Orthorhombic Ag3Ga3Sn2 from first principles

This crystal was derived from Ag3Zn3Sn2 (Pmm2; itself made from Ag3Sn by substitution) by replacing Zn by Ga.

Structure relaxed by PBE in the program VASP. Relaxed separately: the machine-learned potential PET-OMAD-S.

Computing times, on virtual CPUs of a shared server
Method | k-points | One run
PBE (VASP) | 8×6×6 | 4.1 min on 2 CPUs
PET-OMAD-S | n/a | under 1 s on 1 CPU
One run is the wall time to compute the 8-atom cell from scratch, at fixed geometry with those k-points, plus any analysis of its bands, orbitals and charges, which differs between methods.

The density of states is a broadened average over interpolated bands, and can be 20% or more from the value at the Fermi level itself. In a related crystal, the density of states at E_F still moved on a denser k-mesh.

The crystal is orthorhombic, Pmm2 (No. 25), with a = 4.616 Å, b = 5.867 Å, c = 6.187 Å. Its sites are Ga 1c (1/2, 0, 0.732), 2g (0, 0.259, 0.868); Ag 1b (0, 1/2, 0.280), 2h (1/2, 0.244, 0.139); Sn 1a (0, 0, 0.390), 1d (1/2, 1/2, 0.585).

At 0 K, PET-OMAD-S finds no imaginary vibration in a supercell of 64 atoms. In PBE it is unstable against its elements.

Property | PBE | PET-OMAD-S
Formation energy (eV/atom) | 0.044 | 0.026
Volume per atom (Å³) | 20.94 | 19.54
Bulk modulus (GPa) | n/a | 66
Density of states at E_F (states/eV per atom) | 0.39 | n/a

It has no band gap in PBE.